Relaxed structures: PtNi5Ga2

In PtNi5Ga2, one Pt atom in 4 was replaced by Co or Cu. All runs used one cell of 32 atoms, in which the atoms and the lattice relaxed.

Co substituting for Pt in PtNi5Ga2 (I4/mmm), 1 in 4, spin-polarized, relaxed in r2SCAN:
{"group": "I4/mmm", "cell": {"a": 7.2, "c": 14.44}, "sites": [["Co", "2b", 0, 0, 0.5], ["Ga", "8f", 0.25, 0.25, 0.25], ["Ga", "8h", 0.248, 0.248, 0.5], ["Ni", "4c", 0, 0.5, 0], ["Ni", "4e", 0, 0, 0.2517], ["Ni", "16n", 0, 0.2455, 0.3787], ["Ni", "16n", 0, 0.2503, 0.125], ["Pt", "2a", 0, 0, 0], ["Pt", "4d", 0, 0.5, 0.25]]}

Co substituting for Pt in PtNi5Ga2 (I4/mmm), 1 in 4, spin-polarized, relaxed in PBEsol:
{"group": "I4/mmm", "cell": {"a": 7.169, "c": 14.392}, "sites": [["Co", "2b", 0, 0, 0.5], ["Ga", "8f", 0.25, 0.25, 0.25], ["Ga", "8h", 0.2459, 0.2459, 0.5], ["Ni", "4c", 0, 0.5, 0], ["Ni", "4e", 0, 0, 0.2507], ["Ni", "16n", 0, 0.2453, 0.3782], ["Ni", "16n", 0, 0.2508, 0.1245], ["Pt", "2a", 0, 0, 0], ["Pt", "4d", 0, 0.5, 0.25]]}

Cu substituting for Pt in PtNi5Ga2 (I4/mmm), 1 in 4, spin-polarized, relaxed in r2SCAN:
{"group": "I4/mmm", "cell": {"a": 7.209, "c": 14.406}, "sites": [["Cu", "2b", 0, 0, 0.5], ["Ga", "8f", 0.25, 0.25, 0.25], ["Ga", "8h", 0.248, 0.248, 0.5], ["Ni", "4c", 0, 0.5, 0], ["Ni", "4e", 0, 0, 0.2516], ["Ni", "16n", 0, 0.2458, 0.3778], ["Ni", "16n", 0, 0.2501, 0.1253], ["Pt", "2a", 0, 0, 0], ["Pt", "4d", 0, 0.5, 0.25]]}

Cu substituting for Pt in PtNi5Ga2 (I4/mmm), 1 in 4, spin-polarized, relaxed in PBEsol:
{"group": "I4/mmm", "cell": {"a": 7.204, "c": 14.282}, "sites": [["Cu", "2b", 0, 0, 0.5], ["Ga", "8f", 0.25, 0.25, 0.25], ["Ga", "8h", 0.2478, 0.2478, 0.5], ["Ni", "4c", 0, 0.5, 0], ["Ni", "4e", 0, 0, 0.2515], ["Ni", "16n", 0, 0.2459, 0.3778], ["Ni", "16n", 0, 0.2502, 0.1251], ["Pt", "2a", 0, 0, 0], ["Pt", "4d", 0, 0.5, 0.25]]}
